Relaxed structures: Mg6AgIn

In Mg6AgIn, a fraction x of the Ag atoms was replaced by Cd. Every composition used one cell of 16 atoms with 2 of these sites, and the atoms and the lattice relaxed.

Mg6AgIn (P4/mmm), relaxed in PBE (doubtful: the k-mesh, or the interpolation on it, may be too coarse):
{"group": "P4/mmm", "cell": {"a": 4.475, "c": 8.641}, "sites": [["Ag", "1a", 0, 0, 0], ["In", "1b", 0, 0, 0.5], ["Mg", "1c", 0.5, 0.5, 0], ["Mg", "1d", 0.5, 0.5, 0.5], ["Mg", "4i", 0, 0.5, 0.2389]]}

Mg6CdIn (P4/mmm), relaxed in PBE:
{"group": "P4/mmm", "cell": {"a": 4.48, "c": 8.97}, "sites": [["Cd", "1a", 0, 0, 0], ["In", "1b", 0, 0, 0.5], ["Mg", "1c", 0.5, 0.5, 0], ["Mg", "1d", 0.5, 0.5, 0.5], ["Mg", "4i", 0, 0.5, 0.2477]]}
